Computed properties of Ga6S7 (P21/m)

This crystal was derived from In6S7 (P21/m) by replacing In by Ga.

How was it computed?
PBEsol: plane-wave DFT (our DFT code), gave the structure
HSE06@PBE: hybrid DFT (GPAW), at the PBEsol geometry
r2SCAN: meta-GGA DFT (our DFT code), relaxed for itself

Computing times, on virtual CPUs of a shared Intel Xeon (Granite Rapids) server
Method | k-points | One run
PBEsol (our DFT code) | 3×6×2 | 1.9 min on 2 CPUs
r2SCAN (our DFT code) | 3×6×2 | 86 s on 2 CPUs
HSE06@PBE (GPAW) | 2×3×1 | not given
One run is the wall time to compute the 26-atom cell from scratch, at fixed geometry with those k-points, plus any analysis of its bands, orbitals and charges, which differs between methods.

The HSE06@PBE k-mesh misses a band edge, which was reached by a step of 0.27 eV along the PBEsol bands. The formation energy's elemental references include the S8 molecule.

Where are the atoms?
Monoclinic, P21/m (No. 11), with a = 8.430 Å, b = 3.630 Å, c = 15.937 Å, β = 100.7°
S 2e (0.257, 1/4, 0.1846), 2e (0.472, 1/4, 0.4086), 2e (0.562, 3/4, 0.0915), 2e (0.772, 1/4, 0.2682), 2e (0.168, 3/4, 0.0018), 2e (0.123, 3/4, 0.3478), 2e (0.170, 1/4, 0.5347)
Ga 2e (0.177, 1/4, 0.8177), 2e (0.083, 3/4, 0.1333), 2e (0.017, 3/4, 0.6015), 2e (0.668, 1/4, 0.5336), 2e (0.355, 1/4, 0.0491), 2e (0.510, 1/4, 0.7245)

What is known of its stability?
At 0 K, PBEsol finds it unstable, with imaginary vibration at the zone centre (down to 71i cm⁻¹).

What does the calculation predict?
Band gap (eV): PBEsol gives 0.07, HSE06@PBE gives 0.58, r2SCAN gives 0.50
Formation energy (eV/atom): PBEsol gives −0.562, r2SCAN gives −0.627
Volume per atom (Å³): PBEsol gives 18.43, r2SCAN gives 19.22
Harmonic-mean hole mass (m_e): r2SCAN gives 1.40

The PBEsol gap is so narrow that the bands may be crossed or inverted. The machine-learned potential MACE-MPA-0 has no result, as it relaxes the crystal to another structure.